Computed properties of Ag6InSb (P-6m2)

Ag6InSb was modelled from Pd6InSb (P-6m2) by replacing Pd by Ag.

Our DFT code relaxed the cell in r2SCAN, with our DFT code's soft PAW datasets, plane waves to 500 eV, Gaussian smearing of 0.1 eV. A copy was also relaxed with PBEsol (our DFT code) and the machine-learned potential PET-OMat-S.

Computing times, on virtual CPUs of a shared AMD EPYC server
Method | k-points | One run
r2SCAN (our DFT code) | 7×7×8 | 74 s on 1 CPU
PBEsol (our DFT code) | 7×7×8 | 40 s on 1 CPU
OFR2 (VASP) | 7×7×8 | not given
MS2 (GPAW) | 7×7×8 | not given
HSE06 (our DFT code) | 6×6×7 | 90 s on 8 CPUs
M06-SX (VASP) | 6×6×8 | not given
PET-OMat-S | n/a | under 1 s on 1 CPU
One run is the wall time to compute the 8-atom cell from scratch, at fixed geometry with those k-points, plus any analysis of its bands, orbitals and charges, which differs between methods. M06-SX (VASP) takes its exact exchange from every second k-point along each axis.

The resistivity is only the part that phonons cause in a perfect, ordered crystal, by the Boltzmann equation with harmonic phonons and no thermal expansion. In tests, half of 74 compounds measured 1.1 to 2 times r2SCAN's value, or 1.2 to 2.1 times PBEsol's, in part from their defects. A quarter measured more, carbides often several times as much, and a few about a third less than was computed. The mean over directions is the inverse of the mean conductivity, and is near a polycrystal's value. The density of states is a broadened average over interpolated bands, and can be 20% or more from the value at the Fermi level itself.

Hexagonal, P-6m2 (No. 187), with a = 6.019 Å, c = 4.831 Å
Ag 3j (0.1727, 0.3454, 0), 3k (0.0027, 0.5013, 1/2)
In 1e (2/3, 1/3, 0)
Sb 1b (0, 0, 1/2)

At 0 K, r2SCAN finds no imaginary vibration in a supercell of 96 atoms.

Property | r2SCAN | PBEsol | PET-OMat-S
Formation energy (eV/atom) | 0.005 | −0.021 | −0.011
Volume per atom (Å³) | 18.95 | 18.22 | 19.50
Resistivity from phonons at 300 K (mean over directions), in μΩ cm | 14.3 | 11.8 | n/a
Bulk modulus (GPa) | n/a | 100 | 72
Density of states at E_F (states/eV per atom) | 0.24 | 0.26 | n/a
Highest phonon at Γ (cm⁻¹) | n/a | 157 | 142

It has no band gap in r2SCAN. It has none in HSE06 or M06-SX either.